Trigonal CaLaNS from first principles

The starting structure is a calculated one from the Alexandria database (agm005213525).

We optimised the atoms and lattice with plane-wave r2SCAN in VASP, keeping the symmetry. We then ran the hybrid HSE06 (Quantum ESPRESSO) on the result.

Computing times, on virtual CPUs of a shared Intel Xeon server
Method | k-points | One run
r2SCAN (VASP) | 9×9×9 | not given
MGGAC (VASP) | 9×9×9 | not given
mBJ (VASP) | 9×9×9 | not given
HSE06 (Quantum ESPRESSO) | 5×5×5 | 21 min on 16 CPUs
r2SCANh (VASP) | 4×4×4 | not given
One run is the wall time to compute the 4-atom cell from scratch, at fixed geometry with those k-points, plus any analysis of its bands, orbitals and charges, which differs between methods. Semilocal runs correct the energies, forces and stresses of r2SCANh (VASP) for a coarse k-mesh, and a single run's time leaves them out.

The HSE06 k-mesh misses a band edge, which was reached by a step of 0.24 eV along the r2SCAN bands. The formation energy's elemental references include the S8 molecule. For the thermal conductivity, force constants were fitted to randomly displaced supercells, with k-meshes of their own, for the phonons' Boltzmann equation with three-phonon, four-phonon and isotope scattering. The crystal is perfect, ordered and at its 0 K volume, and conduction and scattering by electrons are left out. With r2SCAN or PBEsol, half of about 90 measured crystals came within a fifth and nine in ten within a factor of 2, not counting the softest and most anharmonic, for which no value is given. Where no program gave Born charges under r2SCAN, PBEsol's were used, which in eleven tests changed a value by up to 4%. A learned potential lacks long-range dipole forces, and is typically 10 to 25% from DFT.

Band gap (eV): r2SCAN gives 2.26, HSE06 gives 2.90
Formation energy (eV/atom): r2SCAN gives −1.965
Volume per atom (Å³): r2SCAN gives 20.76
Mean lattice thermal conductivity at 300 K (W/(m K)): r2SCAN gives 5.56

In r2SCAN the gap is nearly direct; the valence edge is mainly N p; the conduction edge is mainly La d and Ca d.

At 0 K, r2SCAN finds no imaginary vibration at the zone centre.

The crystal is trigonal (R3m). Its primitive cell in extended XYZ format, in Å:
4
Lattice="-3.8544 0 0 1.9272 -3.338 0 1.9272 1.1127 6.454" pbc="T T T"
N 0 0 4.843
S 0 -2.225 1.67
Ca 0 -2.225 6.446
La 1.927 -1.113 3.695